Relaxed structures: La3PtCu

Films of La3PtCu with (010) faces were cut to different thicknesses. Each has the bulk's composition, and bare surfaces. Indices refer to the conventional cell of the ordered crystal (C2/m). The in-plane lattice was held at the bulk's, and all atoms relaxed.

La3PtCu (C2/m), relaxed in PBEsol:
{"group": "C2/m", "cell": {"a": 20.085, "b": 4.033, "c": 6.694, "beta": 100.12}, "sites": [["Cu", "4i", 0.2365, 0, 0.5952], ["La", "4i", 0.0083, 0, 0.2578], ["La", "4i", 0.1312, 0.5, 0.5961], ["La", "4i", 0.1814, 0, 0.1149], ["Pt", "4i", 0.0775, 0.5, 0.0256]]}

The (010) surface of La3PtCu (C2/m), 4.0 Å film, relaxed in r2SCAN:
20
Lattice="20.4432 -0.1352 0 -1.1212 6.7933 0 0 0 15.0171" pbc="T T F"
La 5.53 0.705 6.007
La 13.792 5.953 6.007
La 17.018 3.241 6.113
La 2.304 3.417 6.113
La 10.701 2.051 7.129
Cu 13.96 2.072 7.111
Cu 5.362 4.587 7.111
La 8.62 4.607 7.129
Pt 2.832 0.857 7.223
Pt 16.49 5.801 7.223
Pt 6.829 2.472 7.794
Pt 12.493 4.186 7.794
Cu 16.144 1.122 7.906
La 19.403 1.143 7.888
La -0.081 5.515 7.888
Cu 3.178 5.536 7.906
La 13.086 -0.047 8.904
La 6.236 6.706 8.904
La 4.131 2.624 9.01
La 15.191 4.034 9.01

The (010) surface of La3PtCu (C2/m), 4.0 Å film, relaxed in PBEsol:
20
Lattice="20.0243 -0.0031 0 -1.0555 6.6092 0 0 0 15.0171" pbc="T T F"
La 5.357 0.832 6.028
La 13.612 5.775 6.028
La 16.556 3.175 6.091
La 2.413 3.431 6.091
Cu 13.75 2.257 7.05
Cu 5.219 4.349 7.05
Pt 2.573 0.869 7.212
Pt 16.396 5.737 7.212
La 10.178 1.866 7.385
La 8.79 4.74 7.385
La 19.33 1.434 7.632
La -0.362 5.173 7.632
Pt 6.912 2.434 7.805
Pt 12.057 4.172 7.805
Cu 15.759 1.043 7.967
Cu 3.21 5.563 7.967
La 12.953 0.125 8.926
La 6.016 6.481 8.926
La 4.128 2.471 8.989
La 14.841 4.135 8.989

The (010) surface of La3PtCu (C2/m), 6.1 Å film, relaxed in r2SCAN:
30
Lattice="20.4432 -0.1352 0 -1.1212 6.7933 0 0 0 17.0341" pbc="T T F"
La 2.155 3.332 6.389
La 17.167 3.327 6.389
Pt 1.39 0.589 6.534
Pt 17.932 6.069 6.534
La 6.064 2.183 6.643
La 13.258 4.475 6.643
Cu 14.91 1.345 6.743
La 10.318 1.676 6.696
La 9.004 4.982 6.696
Cu 4.411 5.314 6.743
La 3.475 0.236 8.517
La 12.976 0.468 8.517
La 20.069 1.507 8.517
Pt 8.147 2.77 8.517
Cu 15.176 3.031 8.517
Cu 4.146 3.627 8.517
Pt 11.175 3.888 8.517
La -0.747 5.151 8.517
La 6.346 6.19 8.517
La 15.846 6.422 8.517
Cu 14.91 1.345 10.291
La 10.318 1.676 10.338
La 9.004 4.982 10.338
Cu 4.411 5.314 10.291
La 6.064 2.183 10.391
La 13.258 4.475 10.391
Pt 1.39 0.589 10.5
Pt 17.932 6.069 10.5
La 2.155 3.332 10.645
La 17.167 3.327 10.645

The (010) surface of La3PtCu (C2/m), 6.1 Å film, relaxed in PBEsol:
30
Lattice="20.0243 -0.0031 0 -1.0555 6.6092 0 0 0 17.0341" pbc="T T F"
La 2.133 3.242 6.433
La 16.836 3.365 6.433
Pt 1.395 0.522 6.569
La 5.997 2.17 6.624
La 12.972 4.436 6.624
Pt 17.574 6.084 6.569
Cu 14.515 1.438 6.701
La 10.176 1.663 6.707
La 8.793 4.944 6.707
Cu 4.454 5.168 6.701
La 3.477 0.19 8.517
La 12.62 0.558 8.517
La 19.637 1.603 8.517
Pt 8.036 2.71 8.517
Cu 14.848 3.061 8.517
Cu 4.121 3.545 8.517
Pt 10.933 3.896 8.517
La -0.668 5.003 8.517
La 6.348 6.048 8.517
La 15.492 6.416 8.517
Cu 14.515 1.438 10.333
La 10.176 1.663 10.327
La 8.793 4.944 10.327
Cu 4.454 5.168 10.333
La 5.997 2.17 10.41
La 12.972 4.436 10.41
Pt 1.395 0.522 10.465
Pt 17.574 6.084 10.465
La 2.133 3.242 10.601
La 16.836 3.365 10.601

The (010) surface of La3PtCu (C2/m), 8.1 Å film, relaxed in r2SCAN:
40
Lattice="20.4432 -0.1352 0 -1.1212 6.7933 0 0 0 19.0512" pbc="T T F"
La 10.018 1.617 6.375
La 5.664 2.747 6.393
La 13.658 3.912 6.393
La 9.304 5.041 6.375
Cu 15.249 0.994 6.481
Cu 4.073 5.664 6.481
La 17.46 3.261 6.637
La 1.862 3.397 6.637
Pt 1.279 0.583 6.904
Pt 18.043 6.075 6.904
Pt 7.924 2.961 7.972
Pt 11.398 3.697 7.972
La 13.104 0.278 8.189
La 6.218 6.38 8.189
Cu 15.348 2.437 8.482
Cu 3.974 4.221 8.482
La 3.523 0.39 8.654
La 15.799 6.268 8.654
La 20.035 1.499 8.981
La -0.713 5.159 8.981
La 10.069 1.695 10.071
La 9.253 4.963 10.071
La 6.138 2.939 10.397
La 13.184 3.719 10.397
Cu 14.756 0.757 10.569
Cu 4.566 5.901 10.569
La 17 2.916 10.862
La 2.322 3.742 10.862
Pt 1.737 0.368 11.08
Pt 17.585 6.29 11.08
Pt 8.382 2.746 12.147
Pt 10.94 3.912 12.147
La 12.645 -0.068 12.415
La 6.677 6.726 12.415
Cu 14.855 2.2 12.57
Cu 4.467 4.458 12.57
La 3.997 0.583 12.658
La 20.086 1.577 12.676
La -0.764 5.082 12.676
La 15.325 6.076 12.658

The (010) surface of La3PtCu (C2/m), 8.1 Å film, relaxed in PBEsol:
40
Lattice="20.0243 -0.0031 0 -1.0555 6.6092 0 0 0 19.0512" pbc="T T F"
La 9.857 1.631 6.388
La 5.53 2.688 6.42
La 13.439 3.918 6.42
La 9.112 4.975 6.388
Cu 14.959 1.024 6.501
Cu 4.01 5.582 6.501
La 17.172 3.23 6.674
La 1.796 3.376 6.674
Pt 1.275 0.562 6.895
Pt 17.693 6.044 6.895
Pt 7.784 2.922 7.992
Pt 11.184 3.684 7.992
La 12.805 0.345 8.206
La 6.164 6.261 8.206
Cu 15.051 2.467 8.503
Cu 3.918 4.14 8.503
La 3.473 0.433 8.654
La 15.496 6.173 8.654
La 19.613 1.581 8.972
La -0.645 5.025 8.972
La 9.895 1.719 10.079
La 9.073 4.887 10.079
La 6.011 2.87 10.397
La 12.957 3.736 10.397
Cu 14.457 0.833 10.549
Cu 4.511 5.773 10.549
La 16.704 2.955 10.845
La 2.265 3.651 10.845
Pt 1.7 0.381 11.06
Pt 17.269 6.225 11.06
Pt 8.209 2.741 12.156
Pt 10.76 3.865 12.156
La 12.336 0.07 12.377
La 6.632 6.536 12.377
La 3.955 0.615 12.631
Cu 14.55 2.276 12.551
Cu 4.419 4.33 12.551
La 15.014 5.991 12.631
La 19.651 1.669 12.663
La -0.683 4.937 12.663
